Relaxed structures: FeGaGe

In FeGaGe, every Ge atom was replaced by Si, Sn or Pb. Each began in the structure of FeGaGe, and the atoms and the lattice relaxed within its symmetry.

FeGaGe (F-43m), relaxed in LDA (GPAW):
{"group": "F-43m", "cell": {"a": 5.553}, "sites": [["Fe", "4a", 0, 0, 0], ["Ga", "4c", 0.25, 0.25, 0.25], ["Ge", "4d", 0.25, 0.25, 0.75]]}

FeGaGe (F-43m), relaxed in r2SCAN-L (VASP) (doubtful: a missing or small moment may come from starting with too little spin, or none):
{"group": "F-43m", "cell": {"a": 5.637}, "sites": [["Fe", "4a", 0, 0, 0], ["Ga", "4c", 0.25, 0.25, 0.25], ["Ge", "4d", 0.25, 0.25, 0.75]]}

FeGaGe (F-43m), relaxed in rSCAN (GPAW) (doubtful: a missing or small moment may come from starting with too little spin, or none):
{"group": "F-43m", "cell": {"a": 5.612}, "sites": [["Fe", "4a", 0, 0, 0], ["Ga", "4c", 0.25, 0.25, 0.25], ["Ge", "4d", 0.25, 0.25, 0.75]]}

FeGaGe (F-43m), relaxed in HSEsol (our DFT code) (doubtful: a missing or small moment may come from starting with too little spin, or none):
{"group": "F-43m", "cell": {"a": 5.539}, "sites": [["Fe", "4a", 0, 0, 0], ["Ga", "4c", 0.25, 0.25, 0.25], ["Ge", "4d", 0.25, 0.25, 0.75]]}

FeGaGe (F-43m), relaxed in vdW-DF-cx (SIESTA):
{"group": "F-43m", "cell": {"a": 5.64}, "sites": [["Fe", "4a", 0, 0, 0], ["Ga", "4c", 0.25, 0.25, 0.25], ["Ge", "4d", 0.25, 0.25, 0.75]]}

FeGaSi (F-43m), unstable to distortion according to a learned potential, relaxed in PBEsol (our DFT code):
{"group": "F-43m", "cell": {"a": 5.479}, "sites": [["Fe", "4a", 0, 0, 0], ["Ga", "4c", 0.25, 0.25, 0.25], ["Si", "4d", 0.25, 0.25, 0.75]]}

FeGaSi (F-43m), unstable to distortion according to a learned potential, relaxed in r2SCAN-L (VASP) (doubtful: a missing or small moment may come from starting with too little spin, or none):
{"group": "F-43m", "cell": {"a": 5.512}, "sites": [["Fe", "4a", 0, 0, 0], ["Ga", "4c", 0.25, 0.25, 0.25], ["Si", "4d", 0.25, 0.25, 0.75]]}

FeGaSi (F-43m), unstable to distortion according to a learned potential, relaxed in rSCAN (GPAW) (doubtful: a missing or small moment may come from starting with too little spin, or none):
{"group": "F-43m", "cell": {"a": 5.504}, "sites": [["Fe", "4a", 0, 0, 0], ["Ga", "4c", 0.25, 0.25, 0.25], ["Si", "4d", 0.25, 0.25, 0.75]]}

FeGaSi (F-43m), unstable to distortion according to a learned potential, relaxed in HSEsol (our DFT code) (doubtful: a missing or small moment may come from starting with too little spin, or none):
{"group": "F-43m", "cell": {"a": 5.427}, "sites": [["Fe", "4a", 0, 0, 0], ["Ga", "4c", 0.25, 0.25, 0.25], ["Si", "4d", 0.25, 0.25, 0.75]]}

FeGaSi (F-43m), unstable to distortion according to a learned potential, relaxed in HSE06 (our DFT code) (doubtful: a missing or small moment may come from starting with too little spin, or none):
{"group": "F-43m", "cell": {"a": 5.471}, "sites": [["Fe", "4a", 0, 0, 0], ["Ga", "4c", 0.25, 0.25, 0.25], ["Si", "4d", 0.25, 0.25, 0.75]]}

FeGaSn (F-43m), not the ground state, relaxed in PBEsol (our DFT code) (doubtful):
{"group": "F-43m", "cell": {"a": 5.881}, "sites": [["Fe", "4a", 0, 0, 0], ["Ga", "4c", 0.25, 0.25, 0.25], ["Sn", "4d", 0.25, 0.25, 0.75]]}

FeGaSn (F-43m), not the ground state, relaxed in r2SCAN-L (VASP) (doubtful):
{"group": "F-43m", "cell": {"a": 5.934}, "sites": [["Fe", "4a", 0, 0, 0], ["Ga", "4c", 0.25, 0.25, 0.25], ["Sn", "4d", 0.25, 0.25, 0.75]]}

FeGaSn (F-43m), not the ground state, relaxed in rSCAN (GPAW) (doubtful):
{"group": "F-43m", "cell": {"a": 5.906}, "sites": [["Fe", "4a", 0, 0, 0], ["Ga", "4c", 0.25, 0.25, 0.25], ["Sn", "4d", 0.25, 0.25, 0.75]]}

FeGaSn (F-43m), not the ground state, relaxed in HSEsol (our DFT code) (doubtful):
{"group": "F-43m", "cell": {"a": 5.833}, "sites": [["Fe", "4a", 0, 0, 0], ["Ga", "4c", 0.25, 0.25, 0.25], ["Sn", "4d", 0.25, 0.25, 0.75]]}

FeGaSn (F-43m), not the ground state, relaxed in HSE06 (our DFT code) (doubtful):
{"group": "F-43m", "cell": {"a": 5.901}, "sites": [["Fe", "4a", 0, 0, 0], ["Ga", "4c", 0.25, 0.25, 0.25], ["Sn", "4d", 0.25, 0.25, 0.75]]}

FeGaPb (F-43m), spin-polarized, not the ground state, relaxed in PBEsol (our DFT code):
{"group": "F-43m", "cell": {"a": 6.114}, "sites": [["Fe", "4a", 0, 0, 0], ["Ga", "4c", 0.25, 0.25, 0.25], ["Pb", "4d", 0.25, 0.25, 0.75]]}

FeGaPb (F-43m), spin-polarized, not the ground state, relaxed in LDA (GPAW):
{"group": "F-43m", "cell": {"a": 5.995}, "sites": [["Fe", "4a", 0, 0, 0], ["Ga", "4c", 0.25, 0.25, 0.25], ["Pb", "4d", 0.25, 0.25, 0.75]]}

FeGaPb (F-43m), spin-polarized, not the ground state, relaxed in r2SCAN-L (VASP):
{"group": "F-43m", "cell": {"a": 6.264}, "sites": [["Fe", "4a", 0, 0, 0], ["Ga", "4c", 0.25, 0.25, 0.25], ["Pb", "4d", 0.25, 0.25, 0.75]]}

FeGaPb (F-43m), spin-polarized, not the ground state, relaxed in rSCAN (GPAW):
{"group": "F-43m", "cell": {"a": 6.253}, "sites": [["Fe", "4a", 0, 0, 0], ["Ga", "4c", 0.25, 0.25, 0.25], ["Pb", "4d", 0.25, 0.25, 0.75]]}

FeGaPb (F-43m), spin-polarized, not the ground state, relaxed in HSEsol (our DFT code):
{"group": "F-43m", "cell": {"a": 6.229}, "sites": [["Fe", "4a", 0, 0, 0], ["Ga", "4c", 0.25, 0.25, 0.25], ["Pb", "4d", 0.25, 0.25, 0.75]]}

FeGaPb (F-43m), spin-polarized, not the ground state, relaxed in HSE06 (our DFT code):
{"group": "F-43m", "cell": {"a": 6.317}, "sites": [["Fe", "4a", 0, 0, 0], ["Ga", "4c", 0.25, 0.25, 0.25], ["Pb", "4d", 0.25, 0.25, 0.75]]}

FeGaPb (F-43m), spin-polarized, not the ground state, relaxed in vdW-DF-cx (SIESTA):
{"group": "F-43m", "cell": {"a": 6.199}, "sites": [["Fe", "4a", 0, 0, 0], ["Ga", "4c", 0.25, 0.25, 0.25], ["Pb", "4d", 0.25, 0.25, 0.75]]}

FeGaSi (F-43m), held on the lattice of FeGaGe, spin-polarized, relaxed in r2SCAN (our DFT code):
{"group": "F-43m", "cell": {"a": 5.609}, "sites": [["Fe", "4a", 0, 0, 0], ["Ga", "4c", 0.25, 0.25, 0.25], ["Si", "4d", 0.25, 0.25, 0.75]]}

FeGaSi (F-43m), held on the lattice of FeGaGe, spin-polarized, relaxed in PBEsol (our DFT code):
{"group": "F-43m", "cell": {"a": 5.593}, "sites": [["Fe", "4a", 0, 0, 0], ["Ga", "4c", 0.25, 0.25, 0.25], ["Si", "4d", 0.25, 0.25, 0.75]]}

FeGaSi (F-43m), held on the lattice of FeGaGe, spin-polarized, relaxed in r2SCAN-L (VASP):
{"group": "F-43m", "cell": {"a": 5.637}, "sites": [["Fe", "4a", 0, 0, 0], ["Ga", "4c", 0.25, 0.25, 0.25], ["Si", "4d", 0.25, 0.25, 0.75]]}

FeGaSi (F-43m), held on the lattice of FeGaGe, spin-polarized, relaxed in rSCAN (GPAW):
{"group": "F-43m", "cell": {"a": 5.612}, "sites": [["Fe", "4a", 0, 0, 0], ["Ga", "4c", 0.25, 0.25, 0.25], ["Si", "4d", 0.25, 0.25, 0.75]]}

FeGaSi (F-43m), held on the lattice of FeGaGe, spin-polarized, relaxed in HSEsol (our DFT code):
{"group": "F-43m", "cell": {"a": 5.539}, "sites": [["Fe", "4a", 0, 0, 0], ["Ga", "4c", 0.25, 0.25, 0.25], ["Si", "4d", 0.25, 0.25, 0.75]]}

FeGaSi (F-43m), held on the lattice of FeGaGe, spin-polarized, relaxed in HSE06 (our DFT code):
{"group": "F-43m", "cell": {"a": 5.597}, "sites": [["Fe", "4a", 0, 0, 0], ["Ga", "4c", 0.25, 0.25, 0.25], ["Si", "4d", 0.25, 0.25, 0.75]]}
